Trigonal Eu2Fe15Al2C3 from first principles

The starting structure is that of Sm2Fe15Ga2C3 (R-3m), with Sm replaced by Eu, and Ga replaced by Al.

VASP relaxed the atoms and the lattice in PBE+U, with PBE PAW potentials (C, Al, Fe_pv, Eu), a 520 eV cutoff, Gaussian smearing of 0.1 eV, U = 6 eV on Eu f and 4×4×4 k-points along the computed cell's own vectors. The spins are collinear and spin–orbit coupling is left out, so no moment has an orbital part. An atom's moment is the part within a sphere round it, so the atoms' moments needn't add up to the cell's. In a test, such moments on V to Ni lay typically 0.2 to 0.4 μB from measured ordered moments.

Computing times, on virtual CPUs of a shared Intel Xeon server
Method | k-points | Work | Runs | Total CPU time
PBE+U (VASP) | 4×4×4 | 1 cell of 22 atoms, relaxed | 3 | 28 h
A total includes any relaxation, mostly from another method's geometry, and further runs for band edges, spin states, other properties or references, whose cells and meshes can differ.

The PBE+U formation energy is against the pure elements, each relaxed by the same method, and has no fitted corrections. In a test on known compounds, such values lay typically 0.05 eV per atom from measured enthalpies, and over 0.18 in one case of ten. It doesn't show whether the crystal is stable against other compounds.

The crystal is trigonal, R-3m (No. 166, hexagonal axes), with a = 8.744 Å, c = 12.554 Å. These and the sites are of the conventional cell, and the computed one has 22 atoms.

Element | Site | Position | Spin moment in PBE+U (μB)
C | 9e | 0, 1/2, 0 | −0.14
Al | 6c | 0, 0, 0.1026 | −0.06
Fe | 9d | 0, 1/2, 1/2 | 2.35
Fe | 18f | 0, 0.2843, 0 | 1.86
Fe | 18h | 0.1609, 0.3219, 0.1817 | 2.12
Eu | 6c | 0, 0, 0.3538 | −6.68

Net spin moment of the 22-atom cell: PBE+U gives 15.23 μB
Formation energy: PBE+U gives −0.031 eV/atom
Volume: PBE+U gives 12.60 Å³ per atom

In PBE+U the state given has antiparallel spins that don't cancel, and no gap or one of under 0.1 eV. Its spins started with sizes of 3 μB on Fe and 7 μB on Eu. The crystal was relaxed from a start with the spin of Eu opposed to those of the 3d metals. No other order was tried, so the true one is left open. The relaxation kept the symmetry of the atoms and their starting spins. Any distortions of under 0.02 Å were then averaged out.